Computed properties of PbMoO5 (Amm2)

PbMoO5 was derived from GeWO5 (Pm; itself made from Ta2O5 by substitution) by replacing Ge by Sn, then replacing W by Mo, then replacing Sn by Pb.

Method
The geometry is from PBEsol (420 eV cutoff) under symmetry constraints. Single-point runs followed with the hybrid HSE06 and r2SCAN. Values from the machine-learned potential PET-OMAD-S follow a separate relaxation.

Computing times, on virtual CPUs of a shared Intel Xeon (Granite Rapids) server
Method | k-points | One run
PBEsol | 11×11×11 | 3.2 min on 2 CPUs
r2SCAN | 11×11×11 | 7.7 min on 2 CPUs
HSE06 | 6×6×6 | 7.6 min on 2 CPUs
PET-OMAD-S | n/a | under 1 s on 1 CPU
One run is the wall time to compute the 7-atom cell from scratch, at fixed geometry with those k-points, plus any analysis of its bands, orbitals and charges, which differs between methods.

A machine-learned potential finds that this structure, once disturbed, distorts and gains at least 37 meV per atom. Spin-orbit coupling is left out of the properties listed below, though the crystal holds Pb.

Structure
The crystal is orthorhombic (Amm2). Its primitive cell in POSCAR format:
PbMoO5
1.0
3.7678 0 -0.0295
0 3.7881 0
-1.826 0 7.4031
O Pb Mo
5 1 1
Direct
0.5968 0.5 0.6937
0.3524 0.5 0.2047
0.2162 0 0.9323
0.8395 0 0.179
0.4805 0 0.461
0.6502 0 0.8004
0.3645 0 0.229

Mo has 6 O at 1.71 to 2.19 Å; Pb has 4 O at 2.05 to 2.12 Å.

Properties
Property | Method and value
Band gap (eV) | PBEsol gives 0.09, HSE06 gives 1.09, r2SCAN gives 0.36
Formation energy (eV/atom) | PBEsol gives −1.361
Volume per atom (Å³) | PBEsol gives 15.07, PET-OMAD-S gives 15.16
Harmonic-mean hole mass (m_e) | r2SCAN gives 1.78
Highest TO phonon at Γ (cm⁻¹) | PBEsol gives 906, PET-OMAD-S gives 884

Stability
At 0 K, PBEsol finds it unstable, with imaginary vibration at the zone centre (down to 311i cm⁻¹).